Relaxed structures: HfV2C2

The Hf and V atoms of HfV2C2 were arranged in different patterns on the sites that they share. All patterns used one cell of 10 atoms with 6 of these sites, and the atoms and the lattice relaxed.

HfV2C2 (C2/m), Immm order, relaxed in r2SCAN (VASP):
{"group": "C2/m", "cell": {"a": 5.054, "b": 9.726, "c": 3.095, "beta": 127.74}, "sites": [["C", "4h", 0, 0.169, 0.5], ["Hf", "2a", 0, 0, 0], ["V", "4g", 0, 0.3055, 0]]}

HfV2C2 (C2/m), Immm order, relaxed in PBEsol (GPAW):
{"group": "C2/m", "cell": {"a": 5.04, "b": 9.677, "c": 3.083, "beta": 127.71}, "sites": [["C", "4h", 0, 0.1695, 0.5], ["Hf", "2a", 0, 0, 0], ["V", "4g", 0, 0.3059, 0]]}

HfV2C2 (C2), relaxed in PBEsol (GPAW):
{"group": "C2", "cell": {"a": 5.145, "b": 9.307, "c": 5.193, "beta": 107.56}, "sites": [["C", "4c", 0.2277, 0.332, 0.7529], ["C", "4c", 0.2451, 0.6636, 0.7451], ["Hf", "2a", 0, 0.9981, 0], ["Hf", "2b", 0, 0.8309, 0.5], ["V", "2a", 0, 0.3018, 0], ["V", "2a", 0, 0.6888, 0], ["V", "2b", 0, 0.1881, 0.5], ["V", "2b", 0, 0.5012, 0.5]]}

HfV2C2 (Imm2), relaxed in r2SCAN (VASP):
{"group": "Imm2", "cell": {"a": 3.003, "b": 4.47, "c": 8.795}, "sites": [["C", "2b", 0, 0.5, 0.3303], ["C", "2b", 0, 0.5, 0.6557], ["Hf", "2a", 0, 0, 0.3325], ["V", "2a", 0, 0, 0.6825], ["V", "2a", 0, 0, 0.999]]}

HfV2C2 (Imm2), relaxed in PBEsol (GPAW):
{"group": "Imm2", "cell": {"a": 2.996, "b": 4.438, "c": 8.758}, "sites": [["C", "2b", 0, 0.5, 0.3305], ["C", "2b", 0, 0.5, 0.6555], ["Hf", "2a", 0, 0, 0.3334], ["V", "2a", 0, 0, 0.6819], ["V", "2a", 0, 0, 0.9988]]}

HfV2C2 (C2/m), C2/m order, relaxed in PBEsol (GPAW):
{"group": "C2/m", "cell": {"a": 5.251, "b": 8.986, "c": 5.315, "beta": 111.18}, "sites": [["C", "8j", 0.2433, 0.3404, 0.7667], ["Hf", "4h", 0, 0.166, 0.5], ["V", "2a", 0, 0, 0], ["V", "2d", 0, 0.5, 0.5], ["V", "4g", 0, 0.307, 0]]}
